Relaxed structures: WMo3C4

In WMo3C4, every Mo atom was replaced by Ti, V or Nb. Each began in the structure of WMo3C4, and the atoms and the lattice relaxed within its symmetry.

WMo3C4 (P-6m2), relaxed in r2SCAN (our DFT code):
{"group": "P-6m2", "cell": {"a": 5.822, "c": 2.823}, "sites": [["C", "1f", "2/3", "1/3", 0.5], ["C", "3k", 0.1658, 0.3315, 0.5], ["Mo", "3j", 0.5003, 0.0006, 0], ["W", "1a", 0, 0, 0]]}

WMo3C4 (P-6m2), relaxed in AM05 (VASP):
{"group": "P-6m2", "cell": {"a": 5.771, "c": 2.806}, "sites": [["C", "1f", "2/3", "1/3", 0.5], ["C", "3k", 0.1665, 0.333, 0.5], ["Mo", "3j", 0.5002, 0.0004, 0], ["W", "1a", 0, 0, 0]]}

WMo3C4 (P-6m2), relaxed in BEEF-vdW (VASP):
{"group": "P-6m2", "cell": {"a": 5.84, "c": 2.836}, "sites": [["C", "1f", "2/3", "1/3", 0.5], ["C", "3k", 0.1659, 0.3319, 0.5], ["Mo", "3j", 0.5003, 0.0006, 0], ["W", "1a", 0, 0, 0]]}

WMo3C4 (P-6m2), relaxed in r2SCAN+D3(BJ)-ATM (our DFT code):
{"group": "P-6m2", "cell": {"a": 5.811, "c": 2.818}, "sites": [["C", "1f", "2/3", "1/3", 0.5], ["C", "3k", 0.1658, 0.3316, 0.5], ["Mo", "3j", 0.5003, 0.0005, 0], ["W", "1a", 0, 0, 0]]}

WTi3C4 (P-6m2), relaxed in PBEsol (our DFT code):
{"group": "P-6m2", "cell": {"a": 5.948, "c": 2.74}, "sites": [["C", "1f", "2/3", "1/3", 0.5], ["C", "3k", 0.1603, 0.3206, 0.5], ["Ti", "3j", 0.5036, 0.0071, 0], ["W", "1a", 0, 0, 0]]}

WTi3C4 (P-6m2), relaxed in AM05 (VASP):
{"group": "P-6m2", "cell": {"a": 5.944, "c": 2.739}, "sites": [["C", "1f", "2/3", "1/3", 0.5], ["C", "3k", 0.1602, 0.3205, 0.5], ["Ti", "3j", 0.5036, 0.0072, 0], ["W", "1a", 0, 0, 0]]}

WTi3C4 (P-6m2), relaxed in BEEF-vdW (VASP):
{"group": "P-6m2", "cell": {"a": 6.014, "c": 2.762}, "sites": [["C", "1f", "2/3", "1/3", 0.5], ["C", "3k", 0.1602, 0.3205, 0.5], ["Ti", "3j", 0.504, 0.0079, 0], ["W", "1a", 0, 0, 0]]}

WTi3C4 (P-6m2), relaxed in r2SCAN+D3(BJ)-ATM (our DFT code):
{"group": "P-6m2", "cell": {"a": 5.99, "c": 2.737}, "sites": [["C", "1f", "2/3", "1/3", 0.5], ["C", "3k", 0.16, 0.32, 0.5], ["Ti", "3j", 0.504, 0.0079, 0], ["W", "1a", 0, 0, 0]]}

WV3C4 (P-6m2), relaxed in PBEsol (our DFT code):
{"group": "P-6m2", "cell": {"a": 5.649, "c": 2.708}, "sites": [["C", "1f", "2/3", "1/3", 0.5], ["C", "3k", 0.1702, 0.3404, 0.5], ["V", "3j", 0.5019, 0.0037, 0], ["W", "1a", 0, 0, 0]]}

WV3C4 (P-6m2), relaxed in AM05 (VASP):
{"group": "P-6m2", "cell": {"a": 5.643, "c": 2.709}, "sites": [["C", "1f", "2/3", "1/3", 0.5], ["C", "3k", 0.1703, 0.3405, 0.5], ["V", "3j", 0.5018, 0.0036, 0], ["W", "1a", 0, 0, 0]]}

WV3C4 (P-6m2), relaxed in BEEF-vdW (VASP):
{"group": "P-6m2", "cell": {"a": 5.716, "c": 2.731}, "sites": [["C", "1f", "2/3", "1/3", 0.5], ["C", "3k", 0.1696, 0.3393, 0.5], ["V", "3j", 0.5023, 0.0046, 0], ["W", "1a", 0, 0, 0]]}

WV3C4 (P-6m2), relaxed in r2SCAN+D3(BJ)-ATM (our DFT code):
{"group": "P-6m2", "cell": {"a": 5.69, "c": 2.704}, "sites": [["C", "1f", "2/3", "1/3", 0.5], ["C", "3k", 0.1698, 0.3397, 0.5], ["V", "3j", 0.5035, 0.007, 0], ["W", "1a", 0, 0, 0]]}

WNb3C4 (P-6m2), relaxed in r2SCAN (our DFT code):
{"group": "P-6m2", "cell": {"a": 6.039, "c": 2.858}, "sites": [["C", "1f", "2/3", "1/3", 0.5], ["C", "3k", 0.1607, 0.3214, 0.5], ["Nb", "3j", 0.5017, 0.0034, 0], ["W", "1a", 0, 0, 0]]}

WNb3C4 (P-6m2), relaxed in PBEsol (our DFT code):
{"group": "P-6m2", "cell": {"a": 5.988, "c": 2.85}, "sites": [["C", "1f", "2/3", "1/3", 0.5], ["C", "3k", 0.1608, 0.3216, 0.5], ["Nb", "3j", 0.5013, 0.0025, 0], ["W", "1a", 0, 0, 0]]}

WNb3C4 (P-6m2), relaxed in AM05 (VASP):
{"group": "P-6m2", "cell": {"a": 5.997, "c": 2.858}, "sites": [["C", "1f", "2/3", "1/3", 0.5], ["C", "3k", 0.1599, 0.3198, 0.5], ["Nb", "3j", 0.5012, 0.0024, 0], ["W", "1a", 0, 0, 0]]}

WNb3C4 (P-6m2), relaxed in BEEF-vdW (VASP):
{"group": "P-6m2", "cell": {"a": 6.043, "c": 2.873}, "sites": [["C", "1f", "2/3", "1/3", 0.5], ["C", "3k", 0.1611, 0.3221, 0.5], ["Nb", "3j", 0.5014, 0.0029, 0], ["W", "1a", 0, 0, 0]]}

WNb3C4 (P-6m2), relaxed in r2SCAN+D3(BJ)-ATM (our DFT code):
{"group": "P-6m2", "cell": {"a": 6.025, "c": 2.853}, "sites": [["C", "1f", "2/3", "1/3", 0.5], ["C", "3k", 0.1608, 0.3215, 0.5], ["Nb", "3j", 0.5017, 0.0033, 0], ["W", "1a", 0, 0, 0]]}

WV3C4 (P-6m2), held on the lattice of WMo3C4, relaxed in r2SCAN (our DFT code):
{"group": "P-6m2", "cell": {"a": 5.822, "c": 2.823}, "sites": [["C", "1f", "2/3", "1/3", 0.5], ["C", "3k", 0.1674, 0.3348, 0.5], ["V", "3j", 0.5047, 0.0095, 0], ["W", "1a", 0, 0, 0]]}

WV3C4 (P-6m2), held on the lattice of WMo3C4, relaxed in PBEsol (our DFT code):
{"group": "P-6m2", "cell": {"a": 5.786, "c": 2.812}, "sites": [["C", "1f", "2/3", "1/3", 0.5], ["C", "3k", 0.168, 0.336, 0.5], ["V", "3j", 0.5024, 0.0047, 0], ["W", "1a", 0, 0, 0]]}

WV3C4 (P-6m2), held on the lattice of WMo3C4, relaxed in AM05 (VASP):
{"group": "P-6m2", "cell": {"a": 5.771, "c": 2.806}, "sites": [["C", "1f", "2/3", "1/3", 0.5], ["C", "3k", 0.168, 0.336, 0.5], ["V", "3j", 0.5023, 0.0045, 0], ["W", "1a", 0, 0, 0]]}

WV3C4 (P-6m2), held on the lattice of WMo3C4, relaxed in BEEF-vdW (VASP):
{"group": "P-6m2", "cell": {"a": 5.84, "c": 2.836}, "sites": [["C", "1f", "2/3", "1/3", 0.5], ["C", "3k", 0.1676, 0.3351, 0.5], ["V", "3j", 0.5029, 0.0059, 0], ["W", "1a", 0, 0, 0]]}

WV3C4 (P-6m2), held on the lattice of WMo3C4, relaxed in r2SCAN+D3(BJ)-ATM (our DFT code):
{"group": "P-6m2", "cell": {"a": 5.811, "c": 2.818}, "sites": [["C", "1f", "2/3", "1/3", 0.5], ["C", "3k", 0.1676, 0.3352, 0.5], ["V", "3j", 0.5047, 0.0093, 0], ["W", "1a", 0, 0, 0]]}
